Relaxed structures: Cs2AgBiBr6

Biaxial strain was applied to Cs2AgBiBr6 in the (001) plane. Positive strain is tensile. The atoms and the rest of the lattice relaxed, so that the only stress is the imposed one.

Cs2AgBiBr6 (Fm-3m), relaxed in HSE06 (VASP):
{"group": "Fm-3m", "cell": {"a": 11.41}, "sites": [["Ag", "4a", 0, 0, 0], ["Bi", "4b", 0, 0, 0.5], ["Br", "24e", 0, 0, 0.25], ["Cs", "8c", 0.25, 0.25, 0.25]]}

Cs2AgBiBr6 (Fm-3m), relaxed in LAK (VASP):
{"group": "Fm-3m", "cell": {"a": 11.461}, "sites": [["Ag", "4a", 0, 0, 0], ["Bi", "4b", 0, 0, 0.5], ["Br", "24e", 0, 0, 0.2491], ["Cs", "8c", 0.25, 0.25, 0.25]]}

Cs2AgBiBr6 (Fm-3m), +0.5% biaxial strain in the (001) plane, relaxed in HSE06 (VASP):
{"group": "I4/mmm", "cell": {"a": 8.109, "c": 11.358}, "sites": [["Ag", "2a", 0, 0, 0], ["Bi", "2b", 0, 0, 0.5], ["Br", "4e", 0, 0, 0.2489], ["Br", "8h", 0.2491, 0.2491, 0.5], ["Cs", "4d", 0, 0.5, 0.25]]}

Cs2AgBiBr6 (Fm-3m), +0.5% biaxial strain in the (001) plane, relaxed in PBEsol (VASP):
{"group": "I4/mmm", "cell": {"a": 7.95, "c": 11.146}, "sites": [["Ag", "2a", 0, 0, 0], ["Bi", "2b", 0, 0, 0.5], ["Br", "4e", 0, 0, 0.2452], ["Br", "8h", 0.2467, 0.2467, 0], ["Cs", "4d", 0, 0.5, 0.25]]}

Cs2AgBiBr6 (Fm-3m), +0.5% biaxial strain in the (001) plane, relaxed in r2SCAN (VASP):
{"group": "I4/mmm", "cell": {"a": 8.059, "c": 11.295}, "sites": [["Ag", "2a", 0, 0, 0], ["Bi", "2b", 0, 0, 0.5], ["Br", "4e", 0, 0, 0.2472], ["Br", "8h", 0.2488, 0.2488, 0], ["Cs", "4d", 0, 0.5, 0.25]]}

Cs2AgBiBr6 (Fm-3m), +1% biaxial strain in the (001) plane, relaxed in HSE06 (VASP):
{"group": "I4/mmm", "cell": {"a": 8.15, "c": 11.309}, "sites": [["Ag", "2a", 0, 0, 0], ["Bi", "2b", 0, 0, 0.5], ["Br", "4e", 0, 0, 0.2479], ["Br", "8h", 0.2482, 0.2482, 0.5], ["Cs", "4d", 0, 0.5, 0.25]]}

Cs2AgBiBr6 (Fm-3m), +1% biaxial strain in the (001) plane, relaxed in PBEsol (VASP):
{"group": "I4/mmm", "cell": {"a": 7.99, "c": 11.106}, "sites": [["Ag", "2a", 0, 0, 0], ["Bi", "2b", 0, 0, 0.5], ["Br", "4e", 0, 0, 0.2444], ["Br", "8h", 0.2474, 0.2474, 0], ["Cs", "4d", 0, 0.5, 0.25]]}

Cs2AgBiBr6 (Fm-3m), +1% biaxial strain in the (001) plane, relaxed in r2SCAN (VASP):
{"group": "I4/mmm", "cell": {"a": 8.099, "c": 11.253}, "sites": [["Ag", "2a", 0, 0, 0], ["Bi", "2b", 0, 0, 0.5], ["Br", "4e", 0, 0, 0.2463], ["Br", "8h", 0.2496, 0.2496, 0], ["Cs", "4d", 0, 0.5, 0.25]]}

Cs2AgBiBr6 (Fm-3m), +1.5% biaxial strain in the (001) plane, relaxed in HSE06 (VASP):
{"group": "I4/mmm", "cell": {"a": 8.19, "c": 11.263}, "sites": [["Ag", "2a", 0, 0, 0], ["Bi", "2b", 0, 0, 0.5], ["Br", "4e", 0, 0, 0.2469], ["Br", "8h", 0.2473, 0.2473, 0.5], ["Cs", "4d", 0, 0.5, 0.25]]}

Cs2AgBiBr6 (Fm-3m), +1.5% biaxial strain in the (001) plane, relaxed in PBEsol (VASP):
{"group": "I4/mmm", "cell": {"a": 8.03, "c": 11.067}, "sites": [["Ag", "2a", 0, 0, 0], ["Bi", "2b", 0, 0, 0.5], ["Br", "4e", 0, 0, 0.2437], ["Br", "8h", 0.2481, 0.2481, 0], ["Cs", "4d", 0, 0.5, 0.25]]}

Cs2AgBiBr6 (Fm-3m), +1.5% biaxial strain in the (001) plane, relaxed in r2SCAN (VASP):
{"group": "I4/mmm", "cell": {"a": 8.14, "c": 11.212}, "sites": [["Ag", "2a", 0, 0, 0], ["Bi", "2b", 0, 0, 0.5], ["Br", "4e", 0, 0, 0.2455], ["Br", "8h", 0.2496, 0.2496, 0.5], ["Cs", "4d", 0, 0.5, 0.25]]}

Cs2AgBiBr6 (Fm-3m), +1.5% biaxial strain in the (001) plane, relaxed in LAK (VASP):
{"group": "I4/mmm", "cell": {"a": 8.226, "c": 11.33}, "sites": [["Ag", "2a", 0, 0, 0], ["Bi", "2b", 0, 0, 0.5], ["Br", "4e", 0, 0, 0.2467], ["Br", "8h", 0.2487, 0.2487, 0.5], ["Cs", "4d", 0, 0.5, 0.25]]}

Cs2AgBiBr6 (Fm-3m), +1.5% biaxial strain in the (001) plane, other dimensions held, relaxed in HSE06 (VASP):
{"group": "I4/mmm", "cell": {"a": 8.19, "c": 11.411}, "sites": [["Ag", "2a", 0, 0, 0], ["Bi", "2b", 0, 0, 0.5], ["Br", "4e", 0, 0, 0.249], ["Br", "8h", 0.2477, 0.2477, 0.5], ["Cs", "4d", 0, 0.5, 0.25]]}

Cs2AgBiBr6 (Fm-3m), +1.5% biaxial strain in the (001) plane, other dimensions held, relaxed in PBEsol (VASP):
{"group": "I4/mmm", "cell": {"a": 8.03, "c": 11.188}, "sites": [["Ag", "2a", 0, 0, 0], ["Bi", "2b", 0, 0, 0.5], ["Br", "4e", 0, 0, 0.245], ["Br", "8h", 0.2478, 0.2478, 0], ["Cs", "4d", 0, 0.5, 0.25]]}

Cs2AgBiBr6 (Fm-3m), +1.5% biaxial strain in the (001) plane, other dimensions held, relaxed in r2SCAN (VASP):
{"group": "I4/mmm", "cell": {"a": 8.14, "c": 11.341}, "sites": [["Ag", "2a", 0, 0, 0], ["Bi", "2b", 0, 0, 0.5], ["Br", "4e", 0, 0, 0.2471], ["Br", "8h", 0.25, 0.25, 0.5], ["Cs", "4d", 0, 0.5, 0.25]]}
